Relaxed structures: MgZnW2O8

In MgZnW2O8, one O atom in 16 (site 3 of 4) was replaced by N, F or Cl. All runs used one cell of 24 atoms, in which the atoms and the lattice relaxed.

MgZnW2O8 (P2), relaxed in r2SCAN (VASP):
{"group": "P2", "cell": {"a": 4.675, "b": 5.697, "c": 4.922, "beta": 90.48}, "sites": [["Mg", "1c", 0.5, 0.3302, 0], ["O", "2e", 0.2166, 0.1061, 0.1853], ["O", "2e", 0.2172, 0.8924, 0.6848], ["O", "2e", 0.2569, 0.3755, 0.6529], ["O", "2e", 0.2573, 0.6214, 0.149], ["W", "1a", 0, 0.8181, 0], ["W", "1b", 0, 0.1823, 0.5], ["Zn", "1d", 0.5, 0.6786, 0.5]]}

N substituting for O (site 3 of 4) in MgZnW2O8 (P2), 1 in 16, spin-polarized, relaxed in PBE (VASP):
24
Lattice="-4.7156 0.0323 -5.0346 4.7656 0.0237 -4.9769 -4.7352 -5.7965 0.0032" pbc="T T T"
O -3.672 -5.137 -9.102
O -0.976 -0.551 -8.449
N -1.215 -3.53 -8.201
W -4.723 -4.72 -7.524
Zn -2.279 -1.859 -7.532
O -3.476 -3.651 -6.75
O -3.65 -0.64 -6.593
O 1.041 -0.612 -6.594
O -5.735 -5.137 -5.954
O -0.981 -5.152 -5.912
O -1.212 -2.129 -5.679
Mg -7.103 -3.832 -5.053
Mg -2.336 -3.844 -4.999
W -4.676 -1.02 -5.038
W 0.031 -0.997 -5.011
O 1.212 -2.143 -4.275
O -3.525 -2.181 -4.25
O -3.715 -5.135 -4.094
O -1.001 -0.581 -3.406
O -1.185 -3.606 -3.246
W -4.736 -4.741 -2.493
Zn -2.332 -1.846 -2.495
O -3.49 -3.642 -1.757
O -1.204 -2.168 -0.729

F substituting for O (site 3 of 4) in MgZnW2O8 (P2), 1 in 16, spin-polarized, relaxed in PBE (VASP):
24
Lattice="-4.6603 0.0286 -5.033 4.7997 -0.0203 -5.0599 -4.7002 -5.7338 0.0186" pbc="T T T"
O -3.582 -5.121 -9.106
O -0.943 -0.649 -8.452
W -4.599 -4.665 -7.539
Zn -2.297 -1.819 -7.474
O -3.376 -3.545 -6.802
O 1.119 -0.61 -6.651
O -3.609 -0.564 -6.558
O -5.646 -5.083 -5.998
O -0.896 -5.161 -5.921
O -1.104 -2.13 -5.792
Mg -7.04 -3.826 -5.056
Mg -2.257 -3.812 -5.048
W -4.75 -1.015 -4.95
W 0.141 -0.989 -5.049
O 1.301 -2.177 -4.296
O -3.465 -2.133 -4.305
O -3.619 -5.127 -4.182
O -0.952 -0.6 -3.462
F -5.914 -3.615 -3.371
O -1.134 -3.601 -3.301
Zn -2.329 -1.817 -2.558
W -4.552 -4.859 -2.42
O -3.455 -3.564 -1.817
O -1.235 -2.175 -0.755

Cl substituting for O (site 3 of 4) in MgZnW2O8 (P2), 1 in 16, spin-polarized, relaxed in PBE (VASP):
24
Lattice="-4.8174 0.1614 -5.2027 4.812 -0.0329 -5.0901 -4.6962 -5.7317 0.0191" pbc="T T T"
O -3.741 -4.998 -9.284
O -1.105 -0.499 -8.619
W -4.762 -4.529 -7.7
Zn -2.316 -1.623 -7.399
O -3.541 -3.473 -6.881
O 1.017 -0.569 -6.811
O -3.732 -0.466 -6.691
O -5.786 -5.006 -6.172
O -0.847 -5.156 -5.946
O -1.211 -2.065 -5.782
Mg -7.313 -3.741 -5.416
W 0.149 -0.945 -5.173
Mg -2.283 -3.784 -5.128
W -4.896 -0.896 -5.062
O 1.231 -2.203 -4.532
O -3.593 -1.991 -4.421
O -3.628 -5.134 -4.285
O -0.94 -0.594 -3.489
Cl -6.029 -3.387 -3.441
O -1.109 -3.586 -3.314
Zn -2.39 -1.76 -2.642
W -4.553 -4.951 -2.44
O -3.442 -3.584 -1.974
O -1.23 -2.106 -0.793

Cl substituting for O (site 3 of 4) in MgZnW2O8 (P2), 1 in 16, spin-polarized, relaxed in r2SCAN (VASP):
24
Lattice="-4.7505 0.1626 -5.1358 4.7494 -0.0329 -5.0284 -4.6308 -5.655 0.0224" pbc="T T T"
O -3.678 -4.93 -9.166
O -1.094 -0.487 -8.508
W -4.698 -4.456 -7.6
Zn -2.304 -1.611 -7.329
O -3.491 -3.405 -6.791
O 1.015 -0.557 -6.728
O -3.669 -0.459 -6.595
O -5.708 -4.938 -6.088
O -0.85 -5.093 -5.863
O -1.187 -2.04 -5.725
Mg -7.21 -3.698 -5.342
Mg -2.251 -3.729 -5.065
W 0.157 -0.942 -5.106
W -4.829 -0.89 -4.996
O 1.228 -2.178 -4.447
O -3.534 -1.971 -4.36
O -3.565 -5.059 -4.233
Cl -5.944 -3.335 -3.403
O -0.931 -0.588 -3.448
O -1.097 -3.525 -3.275
Zn -2.355 -1.734 -2.611
W -4.485 -4.876 -2.401
O -3.394 -3.516 -1.937
O -1.211 -2.089 -0.793
